Computed properties of CdCu2O3 (Cmmm)

This crystal was derived from CaCu2O3 (Cmmm) by replacing Ca by Cd.

Structure relaxed by r2SCAN in our DFT code. Also run on that structure: the hybrid HSE06 (our DFT code) and RPA@r2SCAN (VASP). Relaxed separately: PBEsol (our DFT code).

Computing times, on virtual CPUs of a shared AMD EPYC server
Method | k-points | One run
r2SCAN (our DFT code) | 11×11×12 | 89 s on 1 CPU
r2SCAN (GPAW) | 11×11×12 | not given
PBEsol (our DFT code) | 11×11×12 | 55 s on 1 CPU
r2SCAN (our DFT code, second run) | 11×11×12 | 44 s on 1 CPU
HSE06 (our DFT code) | 9×9×10 | 1.7 min on 8 CPUs
HISS (our DFT code) | 9×9×10 | 95 s on 8 CPUs
RPA@r2SCAN (VASP) | n/a | not given
PBEsol+DMFT (w2dynamics) | 12×10×10 | not given
One run is the wall time to compute the 6-atom cell from scratch, at fixed geometry with those k-points, plus any analysis of its bands, orbitals and charges, which differs between methods. The RPA's time for a cell covers about twenty starts of its program, on the primitive cell and several k-meshes, which count as one run. DMFT's k-points and times are for primitive cells, which can have fewer atoms, and one run covers its bands and all the iterations of its loop.

A machine-learned potential finds that this structure, once disturbed, distorts and gains at least 31 meV per atom. The RPA's numerical error is about 5 meV per atom in a crystal with a clear gap and 15 in one without, or at times three times that, so it doesn't resolve smaller differences. HSE06 tends to make a metal's bands too wide and its moments too large, so a GGA is often nearer to measurement. The density of states is a broadened average over interpolated bands, and can be 20% or more from the value at the Fermi level itself.

Property | Method and value
Formation energy (eV/atom) | r2SCAN gives −0.786, PBEsol gives −0.643, RPA@r2SCAN gives −0.746
Volume per atom (Å³) | r2SCAN gives 11.58, PBEsol gives 11.49
Density of states at E_F (states/eV per atom) | r2SCAN gives 0.31, HSE06 gives 0.23, PBEsol gives 0.31
Highest phonon at Γ (cm⁻¹) | PBEsol gives 614

It has no band gap in r2SCAN, and the states at the Fermi level are mainly Cu d and O p. It has none in HSE06 or HISS either. Dynamical mean-field theory (PBEsol+DMFT in w2dynamics; U = 9.4 eV and J = 0.98 eV on Cu d; a static U of 8 eV on O p) describes the paramagnet at 600 K. Such results depend on U and J, and a gap is typically 0.6 eV off. The paramagnet is an insulator, whose states are 65% Cu d just below the gap and 68% just above. It has a gap of about 1.0 eV and unscreened d moments of up to 0.8 μB.

At 0 K, PBEsol finds it unstable, with imaginary vibration at the zone centre (down to 151i cm⁻¹).

The crystal is orthorhombic (Cmmm). Its primitive cell in extended XYZ format, in Å:
6
Lattice="1.9346 -5.6831 0 1.9346 5.6831 0 0 0 3.1594" pbc="T T T"
O 1.935 0 1.58
O 1.935 -3.798 1.58
O 1.935 3.798 1.58
Cd 0 0 0
Cu 1.935 -1.884 1.58
Cu 1.935 1.884 1.58